Computed properties of Ca3IrO6 (R-3)

The starting structure is a calculated one from the Open Quantum Materials Database.

How was it computed?
Structure relaxed by r2SCAN in the program VASP. Relaxed separately: PBEsol (GPAW) and the machine-learned potential MACE-MPA-0.

Computing times, on virtual CPUs of a shared AMD EPYC server
Method | k-points | One run
r2SCAN (VASP) | 3×3×3 | not given
PBEsol (GPAW) | 3×3×3 | 4.6 min on 8 CPUs
mTASK (VASP) | 3×3×3 | not given
HSE06 (Quantum ESPRESSO) | 2×2×2 | not given
MACE-MPA-0 | n/a | under 1 s on 1 CPU
One run is the wall time to compute the 20-atom cell from scratch, at fixed geometry with those k-points, plus any analysis of its bands, orbitals and charges, which differs between methods.

Where are the atoms?
data_Ca3IrO6
_symmetry_space_group_name_H-M 'R-3'
_symmetry_Int_Tables_number 148
_cell_length_a 9.404
_cell_length_b 9.404
_cell_length_c 10.878
_cell_angle_alpha 90
_cell_angle_beta 90
_cell_angle_gamma 120
loop_
_atom_site_label
_atom_site_fract_x
_atom_site_fract_y
_atom_site_fract_z
O1 0.1804 0.1532 0.1045
O2 0.026 0.1854 0.4023
Ca1 0.0422 0.2699 0.2016
Ir1 0 0 0
Ir2 0 0 0.5

Ca has 6 O at 2.30 to 2.42 Å; Ir has 6 O at 1.95 Å.

What does the calculation predict?
Formation energy (eV/atom): r2SCAN gives −2.298, PBEsol gives −2.177, MACE-MPA-0 gives −2.293
Volume per atom (Å³): r2SCAN gives 13.88, PBEsol gives 13.58, MACE-MPA-0 gives 14.23
Bulk modulus (GPa): MACE-MPA-0 gives 94

It has no band gap in r2SCAN. The hybrid HSE06 in the program VASP has no result, as it failed a test of convergence.

What is known of its stability?
At 0 K, MACE-MPA-0 finds no imaginary vibration at the zone centre.